Relaxed structures: GaLuO3

In GaLuO3, every Ga atom was replaced by Sc, Y or In. Each began in the structure of GaLuO3, and the atoms and the lattice relaxed within its symmetry.

InLuO3 (R32), relaxed in PBE (VASP):
{"group": "R32", "cell": {"a": 5.618, "c": 15.07}, "sites": [["In", "6c", 0, 0, 0.1057], ["Lu", "6c", 0, 0, 0.3928], ["O", "9d", 0, 0.7057, 0], ["O", "9e", 0, 0.2988, 0.5]]}

InLuO3 (R32), held on the lattice of GaLuO3, relaxed in PBE (VASP):
{"group": "R32", "cell": {"a": 5.39, "c": 14.424}, "sites": [["In", "6c", 0, 0, 0.1077], ["Lu", "6c", 0, 0, 0.3909], ["O", "9d", 0, 0.7091, 0], ["O", "9e", 0, 0.2977, 0.5]]}
